Mn2FeSi12 (P-1)

The starting structure is that of MnP4 (P-1), with the Mn on one of its sites replaced by Fe, and P replaced by Si.

Method
VASP relaxed the atoms and the lattice in PBE, with PBE PAW potentials (Si, Mn_pv, Fe_pv), a 520 eV cutoff, Gaussian smearing of 0.1 eV and 6×5×2 k-points along the computed cell's own vectors. The spins are collinear and spin–orbit coupling is left out, so no moment has an orbital part. An atom's moment is the part within a sphere round it, so the atoms' moments needn't add up to the cell's. In a test, such moments on V to Ni lay typically 0.2 to 0.4 μB from measured ordered moments. In a test, a search of spin orders like the one below ended with antiparallel spins for three in four known antiferromagnets, and with parallel ones for seven in eight ferromagnets.

Computing times, on virtual CPUs of a shared server
Method | k-points | Work | Runs | Total CPU time
PBE (VASP) | 6×5×2 | 1 cell of 30 atoms, relaxed | 7 | 13 h
A total includes any relaxation, mostly from another method's geometry, and further runs for band edges, spin states, other properties or references, whose cells and meshes can differ.

The atoms moved far, or the cell changed much in shape, as it relaxed. So its bonds may not be those of the starting structure. The PBE formation energy is against the pure elements, each relaxed by the same method, and has no fitted corrections. In a test on known compounds, such values lay typically 0.05 eV per atom from measured enthalpies, and over 0.18 in one case of ten. It doesn't show whether the crystal is stable against other compounds.

Results
Property | Method and value
Net spin moment of the 30-atom cell | PBE gives 3.54 μB
Formation energy | PBE gives −0.025 eV/atom
Volume | PBE gives 14.53 Å³ per atom

In PBE the state given has parallel spins, and no gap or one of under 0.1 eV. Its spins started with sizes of 4 μB on Mn and 3 μB on Fe. The crystal was first relaxed from a start with parallel spins, and two other patterns of signs were then tried at that geometry. The first state is the one given. The nearest other had antiparallel spins that cancel, and lay 51 meV per atom of Mn above it. An order that wasn't tried may lie lower. The relaxation kept the symmetry of the atoms and their starting spins. Any distortions of under 0.02 Å were then averaged out.

Structure
The crystal is triclinic (P-1). Its 30-atom cell in extended XYZ format, in Å:
30
Lattice="5.5746 0.1326 -0.6598 2.8907 5.5856 -0.6402 -0.5216 -1.364 14.313" pbc="T T T"
Si 5.18 2.675 3.608
Si 6.198 2.084 9.661
Si 6.669 3.42 5.805
Si 4.427 3.734 7.311
Si 4.67 3.489 1.063
Si 4.862 1.337 7.789
Si 6.27 3.208 12.557
Si 3.612 4.192 10.617
Si 5.774 4.383 9.535
Si 3.831 2.984 12.9
Si 7.084 3.518 0.578
Si 3.516 0.62 5.702
Si 1.674 1.146 0.456
Si 0.86 0.837 12.435
Si 3.273 0.865 11.95
Si 2.434 4.06 8.503
Si 2.764 1.679 9.405
Si 4.113 1.37 0.113
Si 2.17 -0.029 3.478
Si 1.746 2.271 3.352
Si 5.509 0.294 4.51
Si 4.332 0.162 2.396
Si 3.081 3.018 5.224
Si 1.274 0.934 7.208
Mn 3.006 5.089 0.5
Mn 4.938 -0.735 12.513
Mn 3.315 3.997 2.924
Mn 4.628 0.357 10.089
Fe 3.161 -0.202 7.916
Fe 4.783 4.556 5.097

Spin moments in μB, in the same order of atoms:
PBE: 0.00 0.00 0.00 0.00 −0.02 0.00 −0.03 −0.02 0.00 −0.01 −0.01 0.00 −0.03 −0.01 −0.02 0.00 0.00 −0.01 0.00 0.00 0.00 −0.02 0.00 0.00 1.48 1.48 0.39 0.39 0.01 0.01